Trigonal Sc4RuNi2Zn from first principles

Sc4RuNi2Zn was modelled from Sc4PtPd2Zn (R-3m) by replacing Pt by Ru, then replacing Pd by Ni.

We optimised the atoms and lattice with plane-wave r2SCAN in our DFT code, keeping the symmetry. For comparison we relaxed it with the hybrid HSE06 (our DFT code), PBEsol (our DFT code) and the machine-learned potential MACE-MPA-0.

Computing times, on virtual CPUs of a shared AMD EPYC server
Method | k-points | One run
r2SCAN (our DFT code) | 9×9×9 | 90 s on 1 CPU
PBEsol (our DFT code) | 9×9×9 | 52 s on 1 CPU
r2SCAN+rVV10 (our DFT code) | 9×9×9 | 69 s on 1 CPU
TM (VASP) | 9×9×9 | not given
HSE06 (our DFT code) | 7×7×7 | 55 s on 8 CPUs
HSEsol (our DFT code) | 7×7×7 | 55 s on 8 CPUs
MACE-MPA-0 | n/a | under 1 s on 1 CPU
One run is the wall time to compute the 8-atom cell from scratch, at fixed geometry with those k-points, plus any analysis of its bands, orbitals and charges, which differs between methods.

The properties listed below are for a state with no moment on Ni. HSE06 tends to make a metal's bands too wide and its moments too large, so a GGA is often nearer to measurement. The density of states is a broadened average over interpolated bands, and can be 20% or more from the value at the Fermi level itself. A review of the runs doubts the density of states from PBEsol (our DFT code), r2SCAN (our DFT code), r2SCAN+rVV10 (our DFT code) and TM (VASP), as the k-mesh, or the interpolation on it, may be too coarse.

The crystal is trigonal (R-3m). Its primitive cell in POSCAR format:
Sc4RuNi2Zn
1.0
2.2623 3.9184 0
-2.2623 3.9184 0
0 -2.6122 7.4415
Sc Zn Ni Ru
4 1 2 1
Direct
0.1212 0.1212 0.3637
0.8788 0.8788 0.6363
0.3724 0.3724 0.1171
0.6276 0.6276 0.8829
0.5 0.5 0.5
0.2511 0.2511 0.7532
0.7489 0.7489 0.2468
0 0 0

Property | Method and value
Formation energy (eV/atom) | r2SCAN gives −0.514, HSE06 gives −0.548, PBEsol gives −0.489, MACE-MPA-0 gives −0.497
Volume per atom (Å³) | r2SCAN gives 16.49, HSE06 gives 16.63, PBEsol gives 16.09, MACE-MPA-0 gives 16.78
Bulk modulus (GPa) | PBEsol gives 115, MACE-MPA-0 gives 101
Density of states at E_F (states/eV per atom) | r2SCAN gives 0.56, HSE06 gives 0.45, PBEsol gives 0.60
Shear modulus (GPa) | PBEsol gives 53, MACE-MPA-0 gives 47
Debye temperature from elasticity (K) | PBEsol gives 391, MACE-MPA-0 gives 370

It has no band gap in r2SCAN, and the states at the Fermi level are mainly Sc d and Ni d. It has none in HSE06 or HSEsol either.

At 0 K, PBEsol finds no imaginary vibration at the zone centre.